Relaxed structures from a DFT study of SnO2 (P42/mnm) with S on 2.08% of the O sites (1.1×10²¹ cm⁻³); periodic array of neutral dopants, at the undoped r2SCAN lattice

They can include metastable forms, forms that only their symmetry keeps from distorting, and reference structures, such as a clean host or a free molecule. Many lattices were held, and may come from another functional.

A doped cell (47 O, 1 S and 24 Sn atoms), relaxed in r2SCAN on the undoped crystal's lattice:
72
Lattice="0 9.5187 0 -9.5187 0 0 4.7593 4.7593 9.6027" pbc="T T T"
Sn -4.771 0.017 0
S -8.118 1.4 0
O -3.298 1.456 0
O -1.434 3.286 0
O -6.165 3.354 0
Sn -9.501 4.748 0
Sn -4.746 4.773 0
O -8.063 6.22 0
O -3.329 6.189 0
O -1.576 7.943 0
O -6.233 8.085 0
Sn -0.214 9.305 0
O -1.031 0.827 1.62
O -5.594 0.992 1.634
Sn -2.384 2.372 1.607
O -3.835 3.835 1.617
O -8.526 3.924 1.634
O -5.683 5.683 1.617
O -0.944 5.671 1.595
Sn -7.146 7.134 1.607
Sn -2.428 7.091 1.626
O -8.692 8.487 1.62
O -3.848 8.575 1.595
Sn -7.014 2.504 1.706
O -1.432 3.302 3.187
Sn -4.741 4.777 3.221
Sn 0.003 4.783 3.206
O -3.316 6.203 3.21
O 1.474 6.217 3.225
O -1.472 8.047 3.198
O -6.217 8.087 3.187
Sn -4.736 9.521 3.206
Sn 0.004 9.523 3.193
O -3.302 10.992 3.225
O 1.476 10.995 3.214
O -6.173 3.346 3.296
Sn -2.359 2.4 4.801
O 0.921 3.829 4.802
O -3.811 3.858 4.814
O -5.661 5.707 4.814
O -0.93 5.68 4.801
Sn -2.389 7.129 4.778
Sn -7.118 7.16 4.801
O -3.839 8.588 4.801
O 0.948 8.617 4.789
O -5.69 10.439 4.802
O -0.902 10.467 4.789
Sn 2.37 11.889 4.825
O -1.414 8.105 6.307
O -6.231 3.287 6.405
O -1.457 3.327 6.415
Sn -4.755 4.764 6.409
Sn 0.024 4.762 6.396
O -3.283 6.235 6.388
O 1.458 6.233 6.377
O -6.191 8.061 6.415
Sn -4.757 9.542 6.396
Sn 0.018 9.537 6.381
O -3.286 10.976 6.377
O 1.444 10.962 6.393
Sn -2.255 7.264 7.897
O 3.728 5.586 7.983
O -0.835 5.752 7.969
Sn 2.375 7.132 7.996
O 0.924 8.595 7.986
O -3.767 8.684 7.969
O -0.924 10.443 7.986
O 3.816 10.43 8.008
Sn -2.387 11.894 7.996
Sn 2.332 11.85 7.977
O -3.933 13.247 7.983
O 0.911 13.334 8.008

A doped cell (47 O, 1 S and 24 Sn atoms), relaxed in r2SCAN on the undoped crystal's lattice:
72
Lattice="0 9.5187 0 -9.5187 0 0 4.7593 4.7593 9.6027" pbc="T T T"
O -0.981 0.89 1.619
Sn -2.392 2.385 1.609
O -3.853 3.829 1.608
O -8.581 3.86 1.609
O -5.676 5.697 1.619
O -0.93 5.688 1.597
Sn -7.153 7.137 1.602
Sn -2.424 7.099 1.622
O 0.79 8.459 1.62
O -3.854 8.568 1.595
O -5.525 1.041 1.65
Sn -7.042 2.497 1.69
O -1.453 3.324 3.192
Sn -4.744 4.775 3.217
Sn 0.003 4.774 3.202
O -3.299 6.189 3.207
O 1.491 6.189 3.216
O -6.233 8.105 3.181
O -1.491 8.071 3.198
Sn -4.727 9.523 3.208
Sn 0.008 9.518 3.194
O -3.268 10.972 3.23
O 1.491 10.974 3.212
O -6.205 3.364 3.279
Sn -2.356 2.397 4.807
O -3.829 3.835 4.808
O 0.907 3.811 4.796
O -5.643 5.72 4.81
O -0.91 5.697 4.796
Sn -2.385 7.128 4.78
Sn -7.115 7.156 4.793
O -3.852 8.57 4.803
O 0.93 8.594 4.79
O -5.669 10.456 4.803
O -0.884 10.479 4.788
Sn 2.375 11.888 4.82
O -1.445 8.123 6.319
O -6.251 3.312 6.402
O -1.474 3.346 6.419
Sn -4.752 4.758 6.405
Sn 0.033 4.764 6.392
O -3.268 6.214 6.388
O 1.491 6.213 6.369
O -6.213 8.084 6.407
Sn -4.757 9.534 6.397
Sn 0.015 9.534 6.382
O -3.269 10.949 6.384
O 1.46 10.948 6.391
O -0.765 5.801 7.95
Sn -2.282 7.258 7.909
O 3.778 5.649 7.98
Sn 2.367 7.145 7.99
O -3.821 8.62 7.99
O 0.906 8.588 7.99
O 3.829 10.447 8.002
O -0.916 10.457 7.98
Sn -2.393 11.897 7.998
Sn 2.334 11.858 7.977
O -3.969 13.218 7.979
O 0.905 13.327 8.005
Sn -0.005 4.785 9.601
S -3.042 5.832 9.6
O 1.499 6.192 9.601
O -1.448 8.146 9.601
O 3.313 8.057 9.601
Sn 0.001 9.545 9.601
Sn 4.758 9.52 9.601
O 1.452 10.935 9.601
O -3.289 10.954 9.601
O 3.173 12.742 9.601
O -1.438 12.809 9.601
Sn 4.521 14.133 9.6
